Crystal record: Ta2Zr3CN4 (Amm2)

This crystal was modelled from Ta2Nb3CN4 (Amm2; itself made from NbN by substitution) by replacing Nb by Zr.

We optimised the atoms and lattice with plane-wave PBEsol, keeping the symmetry. For comparison we relaxed it with the machine-learned potential PET-OMat-S.

Computing times, on virtual CPUs of a shared Intel Xeon (Granite Rapids) server
Method | k-points | One run
PBEsol | 11×10×10 | 2.6 min on 2 CPUs
r2SCAN | 11×10×10 | 3.2 min on 2 CPUs
PET-OMat-S | n/a | under 1 s on 1 CPU
One run is the wall time to compute the 10-atom cell from scratch, at fixed geometry with those k-points, plus any analysis of its bands, orbitals and charges, which differs between methods.

The density of states is a broadened average over interpolated bands, and can be 20% or more from the value at the Fermi level itself. The formation energy's elemental references include diamond-cubic C.

Orthorhombic, Amm2 (No. 38), with a = 2.879 Å, b = 3.046 Å, c = 26.534 Å
C 2a (0, 0, 0.1263)
N 2a (0, 0, 0.9381), 2a (0, 0, 0.3353), 2a (0, 0, 0.7348), 2a (0, 0, 0.5314)
Zr 2b (1/2, 0, 0.8698), 2b (1/2, 0, 0.2677), 2b (1/2, 0, 0.6634)
Ta 2b (1/2, 0, 0.4689), 2b (1/2, 0, 0.0643)

Method | Formation energy (eV/atom) | Volume per atom (Å³) | Bulk modulus (GPa) | Density of states at E_F (states/eV per atom)
PBEsol | −1.178 | 11.63 | n/a | 0.46
PET-OMat-S | −1.100 | 11.96 | 248 | n/a

It has no band gap in PBEsol, and the states at the Fermi level are mainly Zr d and Ta d.

At 0 K, PET-OMat-S finds no imaginary vibration in a supercell of 40 atoms.